Relaxed structures: FePtNi6

In FePtNi6, one Pt atom in 4 was replaced by Al, Co or Pd. All runs used one cell of 32 atoms, in which the atoms and the lattice relaxed.

Al substituting for Pt in FePtNi6 (P4/mmm), 1 in 4, spin-polarized, relaxed in PBEsol (VASP):
{"group": "I4/mmm", "cell": {"a": 7.085, "c": 14.075}, "sites": [["Al", "2a", 0, 0, 0], ["Fe", "4d", 0, 0.5, 0.25], ["Fe", "4e", 0, 0, 0.2495], ["Ni", "8f", 0.25, 0.25, 0.25], ["Ni", "8h", 0.2474, 0.2474, 0], ["Ni", "16n", 0, 0.2481, 0.1289], ["Ni", "16n", 0, 0.2505, 0.3696], ["Pt", "2b", 0, 0, 0.5], ["Pt", "4c", 0, 0.5, 0]]}

Co substituting for Pt in FePtNi6 (P4/mmm), 1 in 4, spin-polarized, relaxed in PBEsol (VASP):
{"group": "I4/mmm", "cell": {"a": 7.068, "c": 14.074}, "sites": [["Co", "2a", 0, 0, 0], ["Fe", "4d", 0, 0.5, 0.25], ["Fe", "4e", 0, 0, 0.2504], ["Ni", "8f", 0.25, 0.25, 0.25], ["Ni", "8h", 0.2446, 0.2446, 0], ["Ni", "16n", 0, 0.2445, 0.1279], ["Ni", "16n", 0, 0.2515, 0.3698], ["Pt", "2b", 0, 0, 0.5], ["Pt", "4c", 0, 0.5, 0]]}

Pd substituting for Pt in FePtNi6 (P4/mmm), 1 in 4, spin-polarized, relaxed in PBEsol (VASP):
{"group": "I4/mmm", "cell": {"a": 7.097, "c": 14.12}, "sites": [["Fe", "4d", 0, 0.5, 0.25], ["Fe", "4e", 0, 0, 0.2493], ["Ni", "8f", 0.25, 0.25, 0.25], ["Ni", "8h", 0.25, 0.25, 0.5], ["Ni", "16n", 0, 0.25, 0.3696], ["Ni", "16n", 0, 0.2505, 0.1305], ["Pd", "2a", 0, 0, 0], ["Pt", "2b", 0, 0, 0.5], ["Pt", "4c", 0, 0.5, 0]]}
